Relaxed structures: SrCoZnGa2

In SrCoZnGa2, every Zn atom was replaced by Mg, Cu, Cd or Hg. Each began in the structure of SrCoZnGa2, and the atoms and the lattice relaxed within its symmetry.

SrCoZnGa2 (P4/mmm), unstable to distortion according to a learned potential, relaxed in PBEsol (VASP):
{"group": "P4/mmm", "cell": {"a": 4.541, "c": 4.664}, "sites": [["Co", "1d", 0.5, 0.5, 0.5], ["Ga", "2e", 0, 0.5, 0.5], ["Sr", "1a", 0, 0, 0], ["Zn", "1c", 0.5, 0.5, 0]]}

SrCoZnGa2 (P4/mmm), unstable to distortion according to a learned potential, relaxed in LDA (GPAW):
{"group": "P4/mmm", "cell": {"a": 4.495, "c": 4.6}, "sites": [["Co", "1d", 0.5, 0.5, 0.5], ["Ga", "2e", 0, 0.5, 0.5], ["Sr", "1a", 0, 0, 0], ["Zn", "1c", 0.5, 0.5, 0]]}

SrCoZnGa2 (P4/mmm), unstable to distortion according to a learned potential, relaxed in revTPSS (VASP):
{"group": "P4/mmm", "cell": {"a": 4.528, "c": 4.641}, "sites": [["Co", "1d", 0.5, 0.5, 0.5], ["Ga", "2e", 0, 0.5, 0.5], ["Sr", "1a", 0, 0, 0], ["Zn", "1c", 0.5, 0.5, 0]]}

SrCoZnGa2 (P4/mmm), unstable to distortion according to a learned potential, relaxed in TM (VASP):
{"group": "P4/mmm", "cell": {"a": 4.546, "c": 4.665}, "sites": [["Co", "1d", 0.5, 0.5, 0.5], ["Ga", "2e", 0, 0.5, 0.5], ["Sr", "1a", 0, 0, 0], ["Zn", "1c", 0.5, 0.5, 0]]}

SrCoMgGa2 (P4/mmm), unstable to distortion according to a learned potential, relaxed in r2SCAN (VASP):
{"group": "P4/mmm", "cell": {"a": 4.631, "c": 4.781}, "sites": [["Co", "1d", 0.5, 0.5, 0.5], ["Ga", "2e", 0, 0.5, 0.5], ["Mg", "1c", 0.5, 0.5, 0], ["Sr", "1a", 0, 0, 0]]}

SrCoMgGa2 (P4/mmm), unstable to distortion according to a learned potential, relaxed in PBEsol (VASP):
{"group": "P4/mmm", "cell": {"a": 4.605, "c": 4.769}, "sites": [["Co", "1d", 0.5, 0.5, 0.5], ["Ga", "2e", 0, 0.5, 0.5], ["Mg", "1c", 0.5, 0.5, 0], ["Sr", "1a", 0, 0, 0]]}

SrCoMgGa2 (P4/mmm), unstable to distortion according to a learned potential, relaxed in TM (VASP):
{"group": "P4/mmm", "cell": {"a": 4.608, "c": 4.753}, "sites": [["Co", "1d", 0.5, 0.5, 0.5], ["Ga", "2e", 0, 0.5, 0.5], ["Mg", "1c", 0.5, 0.5, 0], ["Sr", "1a", 0, 0, 0]]}

SrCoMgGa2 (P4/mmm), unstable to distortion according to a learned potential, relaxed in LDA (SIESTA):
{"group": "P4/mmm", "cell": {"a": 4.564, "c": 4.704}, "sites": [["Co", "1d", 0.5, 0.5, 0.5], ["Ga", "2e", 0, 0.5, 0.5], ["Mg", "1c", 0.5, 0.5, 0], ["Sr", "1a", 0, 0, 0]]}

SrCoCuGa2 (P4/mmm), unstable to distortion according to a learned potential, relaxed in PBEsol (VASP):
{"group": "P4/mmm", "cell": {"a": 4.47, "c": 4.764}, "sites": [["Co", "1d", 0.5, 0.5, 0.5], ["Cu", "1c", 0.5, 0.5, 0], ["Ga", "2e", 0, 0.5, 0.5], ["Sr", "1a", 0, 0, 0]]}

SrCoCuGa2 (P4/mmm), unstable to distortion according to a learned potential, relaxed in TM (VASP):
{"group": "P4/mmm", "cell": {"a": 4.476, "c": 4.742}, "sites": [["Co", "1d", 0.5, 0.5, 0.5], ["Cu", "1c", 0.5, 0.5, 0], ["Ga", "2e", 0, 0.5, 0.5], ["Sr", "1a", 0, 0, 0]]}

SrCoCuGa2 (P4/mmm), unstable to distortion according to a learned potential, relaxed in LDA (SIESTA):
{"group": "P4/mmm", "cell": {"a": 4.429, "c": 4.679}, "sites": [["Co", "1d", 0.5, 0.5, 0.5], ["Cu", "1c", 0.5, 0.5, 0], ["Ga", "2e", 0, 0.5, 0.5], ["Sr", "1a", 0, 0, 0]]}

SrCoCdGa2 (P4/mmm), unstable to distortion according to a learned potential, relaxed in PBEsol (VASP):
{"group": "P4/mmm", "cell": {"a": 4.579, "c": 4.958}, "sites": [["Cd", "1c", 0.5, 0.5, 0], ["Co", "1d", 0.5, 0.5, 0.5], ["Ga", "2e", 0, 0.5, 0.5], ["Sr", "1a", 0, 0, 0]]}

SrCoCdGa2 (P4/mmm), unstable to distortion according to a learned potential, relaxed in TM (VASP):
{"group": "P4/mmm", "cell": {"a": 4.586, "c": 4.955}, "sites": [["Cd", "1c", 0.5, 0.5, 0], ["Co", "1d", 0.5, 0.5, 0.5], ["Ga", "2e", 0, 0.5, 0.5], ["Sr", "1a", 0, 0, 0]]}

SrCoCdGa2 (P4/mmm), unstable to distortion according to a learned potential, relaxed in LDA (SIESTA):
{"group": "P4/mmm", "cell": {"a": 4.531, "c": 4.883}, "sites": [["Cd", "1c", 0.5, 0.5, 0], ["Co", "1d", 0.5, 0.5, 0.5], ["Ga", "2e", 0, 0.5, 0.5], ["Sr", "1a", 0, 0, 0]]}

SrCoHgGa2 (P4/mmm), unstable to distortion according to a learned potential, relaxed in PBEsol (VASP):
{"group": "P4/mmm", "cell": {"a": 4.565, "c": 5.025}, "sites": [["Co", "1d", 0.5, 0.5, 0.5], ["Ga", "2e", 0, 0.5, 0.5], ["Hg", "1c", 0.5, 0.5, 0], ["Sr", "1a", 0, 0, 0]]}

SrCoHgGa2 (P4/mmm), unstable to distortion according to a learned potential, relaxed in LDA (GPAW):
{"group": "P4/mmm", "cell": {"a": 4.518, "c": 4.966}, "sites": [["Co", "1d", 0.5, 0.5, 0.5], ["Ga", "2e", 0, 0.5, 0.5], ["Hg", "1c", 0.5, 0.5, 0], ["Sr", "1a", 0, 0, 0]]}

SrCoHgGa2 (P4/mmm), unstable to distortion according to a learned potential, relaxed in revTPSS (VASP):
{"group": "P4/mmm", "cell": {"a": 4.573, "c": 5.027}, "sites": [["Co", "1d", 0.5, 0.5, 0.5], ["Ga", "2e", 0, 0.5, 0.5], ["Hg", "1c", 0.5, 0.5, 0], ["Sr", "1a", 0, 0, 0]]}

SrCoHgGa2 (P4/mmm), unstable to distortion according to a learned potential, relaxed in TM (VASP):
{"group": "P4/mmm", "cell": {"a": 4.57, "c": 5.012}, "sites": [["Co", "1d", 0.5, 0.5, 0.5], ["Ga", "2e", 0, 0.5, 0.5], ["Hg", "1c", 0.5, 0.5, 0], ["Sr", "1a", 0, 0, 0]]}

SrCoCdGa2 (P4/mmm), held on the lattice of SrCoZnGa2, spin-polarized, relaxed in r2SCAN (VASP):
{"group": "P4/mmm", "cell": {"a": 4.567, "c": 4.697}, "sites": [["Cd", "1c", 0.5, 0.5, 0], ["Co", "1d", 0.5, 0.5, 0.5], ["Ga", "2e", 0, 0.5, 0.5], ["Sr", "1a", 0, 0, 0]]}

SrCoCdGa2 (P4/mmm), held on the lattice of SrCoZnGa2, spin-polarized, relaxed in PBEsol (VASP):
{"group": "P4/mmm", "cell": {"a": 4.541, "c": 4.664}, "sites": [["Cd", "1c", 0.5, 0.5, 0], ["Co", "1d", 0.5, 0.5, 0.5], ["Ga", "2e", 0, 0.5, 0.5], ["Sr", "1a", 0, 0, 0]]}

SrCoCdGa2 (P4/mmm), held on the lattice of SrCoZnGa2, spin-polarized, relaxed in TM (VASP):
{"group": "P4/mmm", "cell": {"a": 4.546, "c": 4.665}, "sites": [["Cd", "1c", 0.5, 0.5, 0], ["Co", "1d", 0.5, 0.5, 0.5], ["Ga", "2e", 0, 0.5, 0.5], ["Sr", "1a", 0, 0, 0]]}

SrCoCdGa2 (P4/mmm), held on the lattice of SrCoZnGa2, spin-polarized, relaxed in LDA (SIESTA):
{"group": "P4/mmm", "cell": {"a": 4.497, "c": 4.575}, "sites": [["Cd", "1c", 0.5, 0.5, 0], ["Co", "1d", 0.5, 0.5, 0.5], ["Ga", "2e", 0, 0.5, 0.5], ["Sr", "1a", 0, 0, 0]]}
